Cubic Ca3VSe4 from first principles

This crystal was built from Mg3VO4 (Pm-3m) by replacing Mg by Ca, then replacing O by Se.

The geometry is from PBEsol (our DFT code, 420 eV cutoff) under symmetry constraints. Single-point runs followed with the hybrid HSE06 (VASP) and local-orbital LDA+U (SIESTA; U = 3 eV on V 3d). Values from RPBE+U (VASP; U = 3.25 eV on V d) follow a separate relaxation.

Computing times, on virtual CPUs of a shared Intel Xeon (Granite Rapids) server
Method | k-points | One run
PBEsol (our DFT code) | 4×4×4 | 71 s on 1 CPU
RPBE+U (VASP) | 4×4×4 | not given
LDA+U (SIESTA) | 4×4×4 | not given
r2SCAN (our DFT code) | 4×4×4 | 99 s on 4 CPUs
HSE06 (VASP) | 2×2×2 | not given
One run is the wall time to compute the 16-atom cell from scratch, at fixed geometry with those k-points, plus any analysis of its bands, orbitals and charges, which differs between methods.

The HSE06 k-mesh misses a band edge, which was reached by a step of 0.20 eV along the PBEsol bands. Bulk Ca3VSe4 was computed with one antiparallel order, which can lower its symmetry. At its relaxed geometry under PBEsol, the parallel order ends about 95 meV per magnetic atom higher, and no other order was tried. A review of the runs doubts the band gap from HSE06 (VASP), as the step to a band edge, which was taken from another method's bands, may not hold here.

The crystal is cubic, Pm-3m (No. 221), with a = 5.711 Å. Its sites are Se 3d (0, 0, 1/2), 1b (1/2, 1/2, 1/2); Ca 3c (0, 1/2, 1/2); V 1a (0, 0, 0). Ca has 6 Se at 2.86 Å; V has 6 Se at 2.86 Å.

At 0 K, PBEsol finds no imaginary vibration at the zone centre.

Property | Method and value
Band gap (eV) | PBEsol gives 0.61, HSE06 gives 2.93, RPBE+U gives 2.28, LDA+U gives 1.96
Formation energy (eV/atom) | PBEsol gives −1.534
Volume per atom (Å³) | PBEsol gives 23.28, RPBE+U gives 26.06
Bulk modulus (GPa) | PBEsol gives 57
Harmonic-mean electron mass (m_e) | PBEsol gives 0.888, RPBE+U gives 1.060, LDA+U gives 0.955
Harmonic-mean hole mass (m_e) | PBEsol gives 2.10, RPBE+U gives 0.41, LDA+U gives 0.36
Shear modulus (GPa) | PBEsol gives 37
Debye temperature from elasticity (K) | PBEsol gives 339

In PBEsol the gap is direct; the valence edge is mainly V d; the conduction edge is mainly V d.